Relaxed structures: Ba2As

In Ba2As, a fraction x of the As atoms was replaced by Sb. Every composition used one cell of 12 atoms with 4 of these sites, and the atoms and the lattice relaxed.

Ba2As (I4/mmm), relaxed in GAM (VASP):
{"group": "I4/mmm", "cell": {"a": 5.208, "c": 18.322}, "sites": [["As", "4e", 0, 0, 0.3659], ["Ba", "4c", 0, 0.5, 0], ["Ba", "4e", 0, 0, 0.1834]]}

Ba2As (I4/mmm), relaxed in r2SCAN+SOC (our DFT code):
{"group": "I4/mmm", "cell": {"a": 5.043, "c": 17.988}, "sites": [["As", "4e", 0, 0, 0.367], ["Ba", "4c", 0, 0.5, 0], ["Ba", "4e", 0, 0, 0.1834]]}

Ba8SbAs3 (Amm2), relaxed in PBEsol (our DFT code):
{"group": "Amm2", "cell": {"a": 7.032, "b": 7.023, "c": 18.015}, "sites": [["As", "2a", 0, 0, 0.3694], ["As", "2b", 0.5, 0, 0.1306], ["As", "2b", 0.5, 0, 0.868], ["Ba", "2a", 0, 0, 0.1856], ["Ba", "2a", 0, 0, 0.8226], ["Ba", "2b", 0.5, 0, 0.3133], ["Ba", "2b", 0.5, 0, 0.6856], ["Ba", "8f", 0.2547, 0.2485, 0.9975], ["Sb", "2a", 0, 0, 0.6349]]}

Ba8SbAs3 (Amm2), relaxed in GAM (VASP):
{"group": "Amm2", "cell": {"a": 7.44, "b": 7.434, "c": 18.574}, "sites": [["As", "2a", 0, 0, 0.3668], ["As", "2b", 0.5, 0, 0.1332], ["As", "2b", 0.5, 0, 0.866], ["Ba", "2a", 0, 0, 0.1836], ["Ba", "2a", 0, 0, 0.8233], ["Ba", "2b", 0.5, 0, 0.3147], ["Ba", "2b", 0.5, 0, 0.6839], ["Ba", "8f", 0.2536, 0.2488, 0.9979], ["Sb", "2a", 0, 0, 0.6372]]}

Ba8SbAs3 (Amm2), relaxed in r2SCAN+SOC (our DFT code):
{"group": "Amm2", "cell": {"a": 7.224, "b": 7.218, "c": 18.229}, "sites": [["As", "2a", 0, 0, 0.6319], ["As", "2b", 0.5, 0, 0.1328], ["As", "2b", 0.5, 0, 0.8682], ["Ba", "2a", 0, 0, 0.1762], ["Ba", "2a", 0, 0, 0.8159], ["Ba", "2b", 0.5, 0, 0.3156], ["Ba", "2b", 0.5, 0, 0.6856], ["Ba", "8f", 0.2542, 0.2487, 0.0024], ["Sb", "2a", 0, 0, 0.3641]]}

Ba4SbAs (Cmcm), relaxed in PBEsol (our DFT code):
{"group": "Cmcm", "cell": {"a": 7.09, "b": 18.26, "c": 7.128}, "sites": [["As", "4c", 0, 0.1208, 0.25], ["Ba", "4c", 0, 0.0623, 0.75], ["Ba", "4c", 0, 0.4279, 0.75], ["Ba", "8d", 0.25, 0.25, 0], ["Sb", "4c", 0, 0.3856, 0.25]]}

Ba4SbAs (Cmcm), relaxed in GAM (VASP):
{"group": "Cmcm", "cell": {"a": 7.488, "b": 18.845, "c": 7.513}, "sites": [["As", "4c", 0, 0.3822, 0.25], ["Ba", "4c", 0, 0.0731, 0.75], ["Ba", "4c", 0, 0.4353, 0.75], ["Ba", "8d", 0.25, 0.25, 0], ["Sb", "4c", 0, 0.1123, 0.25]]}

Ba4SbAs (Cmcm), relaxed in r2SCAN+SOC (our DFT code):
{"group": "Cmcm", "cell": {"a": 7.286, "b": 18.484, "c": 7.317}, "sites": [["As", "4c", 0, 0.3806, 0.25], ["Ba", "4c", 0, 0.073, 0.75], ["Ba", "4c", 0, 0.4364, 0.75], ["Ba", "8d", 0.25, 0.25, 0], ["Sb", "4c", 0, 0.1137, 0.25]]}

Ba4SbAs (Cmcm), relaxed in HSE06 (our DFT code):
{"group": "Cmcm", "cell": {"a": 7.315, "b": 18.426, "c": 7.343}, "sites": [["As", "4c", 0, 0.1196, 0.25], ["Ba", "4c", 0, 0.0637, 0.75], ["Ba", "4c", 0, 0.4272, 0.75], ["Ba", "8d", 0.25, 0.25, 0], ["Sb", "4c", 0, 0.3859, 0.25]]}

Ba8Sb3As (Amm2), relaxed in PBEsol (our DFT code):
{"group": "Amm2", "cell": {"a": 7.18, "b": 7.174, "c": 18.503}, "sites": [["As", "2b", 0.5, 0, 0.8707], ["Ba", "2a", 0, 0, 0.1788], ["Ba", "2a", 0, 0, 0.8197], ["Ba", "2b", 0.5, 0, 0.3199], ["Ba", "2b", 0.5, 0, 0.6883], ["Ba", "8f", 0.2546, 0.248, 0.9975], ["Sb", "2a", 0, 0, 0.3654], ["Sb", "2a", 0, 0, 0.6327], ["Sb", "2b", 0.5, 0, 0.1342]]}

Ba8Sb3As (Amm2), relaxed in GAM (VASP):
{"group": "Amm2", "cell": {"a": 7.561, "b": 7.556, "c": 19.094}, "sites": [["As", "2b", 0.5, 0, 0.132], ["Ba", "2a", 0, 0, 0.1787], ["Ba", "2a", 0, 0, 0.823], ["Ba", "2b", 0.5, 0, 0.3145], ["Ba", "2b", 0.5, 0, 0.6787], ["Ba", "8f", 0.2535, 0.2484, 0.0021], ["Sb", "2a", 0, 0, 0.3645], ["Sb", "2a", 0, 0, 0.6369], ["Sb", "2b", 0.5, 0, 0.8634]]}

Ba8Sb3As (Amm2), relaxed in r2SCAN+SOC (our DFT code):
{"group": "Amm2", "cell": {"a": 7.373, "b": 7.369, "c": 18.73}, "sites": [["As", "2b", 0.5, 0, 0.8697], ["Ba", "2a", 0, 0, 0.1778], ["Ba", "2a", 0, 0, 0.8208], ["Ba", "2b", 0.5, 0, 0.3208], ["Ba", "2b", 0.5, 0, 0.6872], ["Ba", "8f", 0.2541, 0.2481, 0.9976], ["Sb", "2a", 0, 0, 0.3646], ["Sb", "2a", 0, 0, 0.6338], ["Sb", "2b", 0.5, 0, 0.135]]}

Ba2Sb (I4/mmm), relaxed in r2SCAN+SOC (our DFT code):
{"group": "I4/mmm", "cell": {"a": 5.259, "c": 18.98}, "sites": [["Ba", "4c", 0, 0.5, 0], ["Ba", "4e", 0, 0, 0.18], ["Sb", "4e", 0, 0, 0.366]]}
